Computed properties of Mg2Mn2S3Te (R3m)

Mg2Mn2S3Te was derived from Pb2Cd2S3Te (R3m; itself made from CdS by substitution) by replacing Cd by Hg, then replacing Pb by Mg, then replacing Hg by Mn.

HSE06: hybrid DFT (VASP), gave the structure
r2SCAN: meta-GGA DFT (VASP), relaxed for itself
PET-OMat-S: machine-learned potential, relaxed for itself

Computing times, on virtual CPUs of a shared Intel Xeon server
Method | k-points | One run
HSE06 (VASP) | 3×3×3 | not given
r2SCAN (VASP) | 7×7×7 | not given
PET-OMat-S | n/a | under 1 s on 1 CPU
PBEsol+DMFT (w2dynamics) | 10×10×10 | 22 min on 8 CPUs
One run is the wall time to compute the 8-atom cell from scratch, at fixed geometry with those k-points, plus any analysis of its bands, orbitals and charges, which differs between methods. Semilocal runs correct the energies, forces and stresses of HSE06 (VASP) for a coarse k-mesh, and a single run's time leaves them out. DMFT's k-points and times are for primitive cells, which can have fewer atoms, and one run covers its bands and all the iterations of its loop.

Spin-orbit coupling is left out of the properties listed below, though the crystal holds Te. The formation energy's elemental references include antiferromagnetic fcc Mn and the S8 molecule. The HSE06 k-mesh is coarse, which can put its gap about 0.1 eV off. The spins were started parallel, and another order may lie lower.

The crystal is trigonal (R3m). Its primitive cell in POSCAR format:
Mg2Mn2S3Te
1.0
2.0708 3.5867 0
-2.0708 3.5867 0
0 -2.3911 13.5318
S Mn Te Mg
3 2 1 2
Direct
0.9421 0.9421 0.8263
0.4319 0.4319 0.2958
0.6871 0.6871 0.0612
0.0024 0.0024 0.0071
0.7476 0.7476 0.2428
0.1891 0.1891 0.5674
0.2576 0.2576 0.7729
0.4922 0.4922 0.4765

Property | HSE06 | r2SCAN | PET-OMat-S
Band gap (eV) | 1.86 | 1.13 | n/a
Formation energy (eV/atom) | −1.168 | −1.155 | −0.794
Spin moment per atom (μB) | 1.25 | 1.25 | n/a
Volume per atom (Å³) | 25.13 | 24.87 | 25.12

In HSE06 the valence edge is mainly Te p; the conduction edge is mainly S s and Mn s. PBEsol in the program VASP disagrees on the band gap, giving 0.18 eV. Dynamical mean-field theory (PBEsol+DMFT in w2dynamics; U = 6 eV and J = 0.76 eV on Mn d; a static U of 3 eV on S p and 2 eV on Te p) describes the paramagnet at 600 K. Such results depend on U and J, and a gap is typically 0.6 eV off. The paramagnet is an insulator, whose gap is set by a wide band with few states. It has a gap of about 2.2 eV and unscreened d moments of up to 4.8 μB.

At 0 K, PET-OMat-S finds no imaginary vibration in a supercell of 32 atoms.